Relaxed structures: Ge13Si

One point defect at a time was put into Ge13Si: Ge vacancy (site 2 of 5); Ge vacancy (site 5 of 5). The perfect cell has 42 atoms. Its lattice was held, and the atoms relaxed.

A neutral Ge vacancy (site 2 of 5) in Ge13Si (R3), 42-atom cell, relaxed in r2SCAN:
41
Lattice="0 0 -9.7922 10.5753 0 0 -5.2877 -9.1585 0" pbc="T T T"
Ge 1.504 -7.848 -9.784
Ge -2.271 -6.565 -9.785
Ge 7.571 -2.61 -9.791
Ge -3.069 -8.768 -9.001
Ge 3.807 -7.447 -9.011
Ge 6.801 -4.798 -8.978
Ge 2.999 -3.475 -8.955
Ge 6.013 -0.888 -9.008
Ge -0.008 -6.096 -8.948
Ge -0.716 -2.141 -8.94
Ge -3.026 -8.78 -6.516
Ge 3.786 -7.423 -6.534
Si 0.016 -6.083 -6.529
Ge 6.82 -4.797 -6.52
Ge 2.987 -3.435 -6.473
Ge 6.022 -0.875 -6.534
Ge -0.652 -2.157 -6.448
Ge -0.753 -8.237 -5.753
Ge 6.063 -6.994 -5.71
Ge 2.249 -5.658 -5.732
Ge -1.468 -4.363 -5.717
Ge 5.288 -3.068 -5.683
Ge 8.312 -0.45 -5.716
Ge 1.573 -1.712 -5.364
Ge -0.795 -8.356 -3.291
Ge 2.205 -5.569 -3.264
Ge -1.457 -4.306 -3.259
Si 5.248 -3.078 -3.278
Ge 8.336 -0.421 -3.255
Ge 6.056 -7.081 -3.25
Ge 3.559 -1.438 -2.606
Ge -2.234 -6.539 -2.454
Ge 4.524 -5.251 -2.475
Ge 0.836 -3.566 -2.497
Ge 7.493 -2.6 -2.467
Ge 0.129 -0.246 -2.482
Ge 1.485 -7.819 -2.44
Ge 3.728 -1.331 -0.1
Ge 4.524 -5.233 -0.007
Ge 0.75 -3.901 -0.025
Si 0.003 -0.029 -0.044

A neutral Ge vacancy (site 2 of 5) in Ge13Si (R3), 42-atom cell, relaxed in PBEsol:
41
Lattice="0 0 -9.7889 10.5798 0 0 -5.2899 -9.1624 0" pbc="T T T"
Ge 1.513 -7.85 -9.776
Ge -2.272 -6.583 -9.769
Ge -3.071 -8.792 -8.977
Ge 3.827 -7.459 -9.023
Ge 0.001 -6.077 -8.963
Ge 6.804 -4.798 -8.981
Ge 2.991 -3.464 -8.953
Ge -0.705 -2.14 -8.959
Ge 6.007 -0.888 -9.005
Ge -3.046 -8.828 -6.474
Ge 3.789 -7.434 -6.533
Si 0.01 -6.089 -6.526
Ge 6.814 -4.8 -6.506
Ge 2.955 -3.418 -6.457
Ge -0.635 -2.161 -6.455
Ge 6.023 -0.877 -6.517
Ge -0.766 -8.241 -5.736
Ge 6.067 -7.005 -5.696
Ge 2.252 -5.668 -5.732
Ge -1.473 -4.361 -5.713
Ge 5.267 -3.071 -5.666
Ge 8.316 -0.466 -5.708
Ge 1.534 -1.744 -5.242
Ge -0.796 -8.406 -3.259
Ge 2.189 -5.553 -3.253
Ge 6.055 -7.091 -3.224
Ge -1.432 -4.296 -3.239
Si 5.218 -3.034 -3.247
Ge 8.399 -0.409 -3.231
Ge 0.891 -3.436 -2.596
Ge 3.392 -1.457 -2.635
Ge 1.497 -7.827 -2.451
Ge -2.219 -6.541 -2.46
Ge 4.529 -5.242 -2.488
Ge 7.489 -2.593 -2.486
Ge 0.249 -0.333 -2.532
Ge 0.758 -3.891 -0.091
Ge 3.741 -1.328 -0.12
Si 0.016 -0.03 -0.079
Ge 4.519 -5.222 -0.004
Ge 7.584 -2.604 -0.001

A neutral Ge vacancy (site 5 of 5) in Ge13Si (R3), 42-atom cell, relaxed in r2SCAN:
41
Lattice="0 0 -9.7922 10.5753 0 0 -5.2877 -9.1585 0" pbc="T T T"
Si -5.282 -9.156 -9.78
Ge 1.484 -7.867 -9.78
Ge 0.748 -3.933 -9.766
Ge 7.528 -2.602 -9.77
Ge -3.042 -8.735 -8.953
Ge 3.789 -7.449 -8.993
Ge 6.811 -4.809 -8.982
Ge 3.024 -3.485 -8.973
Ge -0.756 -2.146 -8.99
Ge -0.019 -6.138 -8.894
Ge 6 -0.852 -8.883
Ge -2.675 -8.643 -6.476
Ge 3.799 -7.449 -6.528
Si -0.078 -6.27 -6.469
Ge 6.805 -4.773 -6.519
Ge 2.975 -3.498 -6.508
Ge -0.763 -2.157 -6.539
Ge 5.782 -0.646 -6.381
Ge 6.12 -7.014 -5.719
Ge 2.188 -5.739 -5.725
Ge -1.463 -4.415 -5.721
Ge 5.259 -3.006 -5.673
Ge 1.542 -1.651 -5.719
Ge 8.214 -0.438 -5.698
Ge -0.705 -8.306 -3.619
Ge 6.067 -6.978 -3.262
Ge 2.269 -5.694 -3.263
Ge -1.526 -4.372 -3.257
Si 5.279 -3.055 -3.264
Ge 1.54 -1.747 -3.254
Ge 8.315 -0.427 -3.238
Ge 1.451 -7.87 -2.468
Ge -2.194 -6.615 -2.516
Ge 4.547 -5.209 -2.466
Ge 7.509 -2.613 -2.454
Ge 3.838 -1.271 -2.521
Ge 0.751 -3.941 -2.446
Ge 0.026 -0.003 -2.406
Ge -2.252 -6.582 -0.028
Ge 4.533 -5.243 -0.005
Ge 3.777 -1.282 -0.033

A neutral Ge vacancy (site 5 of 5) in Ge13Si (R3), 42-atom cell, relaxed in PBEsol:
41
Lattice="0 0 -9.7889 10.5798 0 0 -5.2899 -9.1624 0" pbc="T T T"
Si -5.262 -9.158 -9.756
Ge 7.528 -2.593 -9.761
Ge 0.744 -3.959 -9.746
Ge 3.78 -7.457 -9.003
Ge 6.825 -4.818 -8.982
Ge 3.028 -3.473 -8.97
Ge -0.752 -2.149 -8.989
Ge -3.034 -8.735 -8.891
Ge -0.017 -6.156 -8.847
Ge 6.011 -0.856 -8.846
Ge 3.8 -7.463 -6.518
Ge 6.809 -4.749 -6.499
Ge 2.973 -3.499 -6.487
Ge -0.75 -2.184 -6.518
Ge -2.531 -8.574 -6.391
Si -0.147 -6.508 -6.405
Ge 5.705 -0.478 -6.334
Ge 2.139 -5.762 -5.756
Ge 6.128 -7.015 -5.741
Ge -1.417 -4.484 -5.75
Ge 5.279 -2.94 -5.703
Ge 1.563 -1.6 -5.735
Ge 8.19 -0.469 -5.727
Ge -0.735 -8.303 -3.726
Ge 6.071 -6.971 -3.267
Ge 2.264 -5.705 -3.282
Ge -1.534 -4.383 -3.271
Si 5.274 -3.037 -3.278
Ge 1.546 -1.751 -3.255
Ge 8.32 -0.423 -3.248
Ge 1.415 -7.882 -2.5
Ge -2.184 -6.636 -2.521
Ge 4.544 -5.2 -2.481
Ge 7.512 -2.619 -2.465
Ge 3.846 -1.24 -2.524
Ge -5.264 -9.161 -2.404
Ge 0.748 -3.948 -2.447
Ge 1.471 -7.878 -0.004
Ge -2.242 -6.594 -0.022
Ge 4.536 -5.242 -0.001
Ge 3.785 -1.267 -0.02
